Tetragonal Co2Pt3Ni2 from first principles

The starting structure is that of Ni (Im-3m), with 3/7 of the Ni replaced by Pt and 2/7 of the Ni replaced by Co in one ordered arrangement.

Structure relaxed by r2SCAN in our DFT code. Also run on that structure: SOGGA (VASP). Relaxed separately: PBEsol (our DFT code) and the machine-learned potential SevenNet-0.

Computing times, on virtual CPUs of a shared AMD EPYC server
Method | k-points | One run
r2SCAN (our DFT code) | 14×14×14 | 5.8 min on 2 CPUs
r2SCAN (VASP) | 14×14×14 | not given
PBEsol (our DFT code) | 14×14×14 | 2.6 min on 2 CPUs
SOGGA (VASP) | 14×14×14 | not given
r2SCAN (our DFT code, second run) | 14×14×14 | 2.4 min on 2 CPUs
HSE06 (our DFT code) | 11×11×11 | 3.7 min on 16 CPUs
SevenNet-0 | n/a | under 1 s on 1 CPU
PBEsol+DMFT (w2dynamics) | 14×14×14 | not given
One run is the wall time to compute the 7-atom cell from scratch, at fixed geometry with those k-points, plus any analysis of its bands, orbitals and charges, which differs between methods. DMFT's k-points and times are for primitive cells, which can have fewer atoms, and one run covers its bands and all the iterations of its loop.

r2SCAN tends to overstate a metal's moments. SOGGA is a GGA for solids, which keeps the gradient expansion to second order. The density of states is a broadened average over interpolated bands, and can be 20% or more from the value at the Fermi level itself. Bulk Co2Pt3Ni2 was computed with parallel spins. At its relaxed geometry under PBEsol, the lower of two antiparallel starts ends within 15 meV per magnetic atom, so the true order is left open.

Tetragonal, I4mm (No. 107), with a = 2.669 Å, c = 25.297 Å
Co 2a (0, 0, 0.1528), 2a (0, 0, 0.4241)
Ni 2a (0, 0, 0.7160), 2a (0, 0, 0.2785)
Pt 2a (0, 0, 0.9962), 2a (0, 0, 0.5812), 2a (0, 0, 0.8512)

Property | r2SCAN | PBEsol | SevenNet-0 | SOGGA
Formation energy (eV/atom) | −0.076 | −0.037 | 0.044 | n/a
Spin moment per atom (μB) | 0.93 | 0.84 | n/a | 0.85
Volume per atom (Å³) | 12.87 | 12.57 | 13.00 | n/a
Density of states at E_F (states/eV per atom) | 0.92 | 1.14 | n/a | 1.18
Highest phonon at Γ (cm⁻¹) | n/a | 263 | 238 | n/a

It has no band gap in r2SCAN, and the states at the Fermi level are mainly Ni d and Co d. In VASP, r2SCAN gives a density of states at E_F of 1.00 states/eV per atom. Dynamical mean-field theory (PBEsol+DMFT in w2dynamics; U = 7.3 eV and J = 0.88 eV on Co d; U = 8.5 eV and J = 0.93 eV on Ni d) describes the paramagnet at 600 K. Such results depend on U and J. The paramagnet is a metal whose quasiparticles are damped, so its mass enhancement is rough. It has a mass enhancement of 2.9 and unscreened d moments of up to 1.5 μB.

At 0 K, PBEsol finds no imaginary vibration at the zone centre, though SevenNet-0 finds a vibration that is very soft or unstable.